Crystal record: HfPtZn2 (Fm-3m)

HfPtZn2 was derived from HfPtPd2 (I4/mmm) by replacing Pd by Zn.

Structure relaxed by r2SCAN in our DFT code. Relaxed separately: the hybrid HSE06 (our DFT code).

Computing times, on virtual CPUs of a shared AMD EPYC server
Method | k-points | One run
r2SCAN (our DFT code) | 13×13×13 | 53 s on 1 CPU
LAK (VASP) | 13×13×13 | not given
HISS (our DFT code) | 11×11×11 | 38 s on 8 CPUs
HSE06 (our DFT code) | 11×11×11 | 36 s on 8 CPUs
One run is the wall time to compute the 4-atom cell from scratch, at fixed geometry with those k-points, plus any analysis of its bands, orbitals and charges, which differs between methods.

The cell's proportions changed by 44% as it relaxed. A machine-learned potential finds that this structure, once disturbed, distorts and gains at least 65 meV per atom. The plasma energy is the unscreened one, from the bands' slopes on the Fermi surface, which was sampled on a fine grid of its own, and not on the k-mesh. It is not the plasmon's energy, which is shifted by transitions between bands. Among metals that have been measured, Drude fits to optical data mostly come within 10% of such values for simple and noble metals. They are up to about 40% lower for transition metals and their compounds, and lower still for strongly correlated ones. Spin-orbit coupling can matter with Hf and Pt: in tests on metals with 5d elements, it lowered the plasma energy by 5% typically and 17% at most. The product ρλ of resistivity and mean free path follows from the Fermi surface alone, which was sampled on a fine grid of its own, and not on the k-mesh. It assumes one mean free path λ for all electrons, and gives neither ρ nor λ by itself. The smaller it is, the less resistivity a thin film's or wire's surfaces add. As a guide to real films it is rough: among metals that have been measured, fits to resistivity against thickness match it for some, and are larger for most, at times tenfold. Spin-orbit coupling can matter with Hf and Pt: in tests on W and Pt, it raised ρλ by 10 to 25%. HSE06 tends to make a metal's bands too wide and its moments too large, so a GGA is often nearer to measurement.

Property | Method and value
Formation energy (eV/atom) | r2SCAN gives −0.511, HSE06 gives −0.528
Volume per atom (Å³) | r2SCAN gives 15.32, HSE06 gives 15.54
Drude plasma energy (mean over directions), in eV | r2SCAN gives 3.75
Resistivity times mean free path, ρλ (mean over directions), in 10⁻¹⁶ Ω m² | r2SCAN gives 19.5

It has no band gap in r2SCAN, and the states at the Fermi level are mainly Hf d and Pt d. It has none in HISS or HSE06 either.

At 0 K, PBEsol in our DFT code finds no imaginary vibration at the zone centre, though the machine-learned potential MACE-MPA-0 finds it unstable, with imaginary vibration in a supercell of 32 atoms (down to 76i cm⁻¹).

data_HfPtZn2
_symmetry_space_group_name_H-M 'Fm-3m'
_symmetry_Int_Tables_number 225
_cell_length_a 6.259
_cell_length_b 6.259
_cell_length_c 6.259
_cell_angle_alpha 90
_cell_angle_beta 90
_cell_angle_gamma 90
loop_
_atom_site_label
_atom_site_fract_x
_atom_site_fract_y
_atom_site_fract_z
Zn1 0.25 0.25 0.25
Hf1 0 0 0
Pt1 0 0 0.5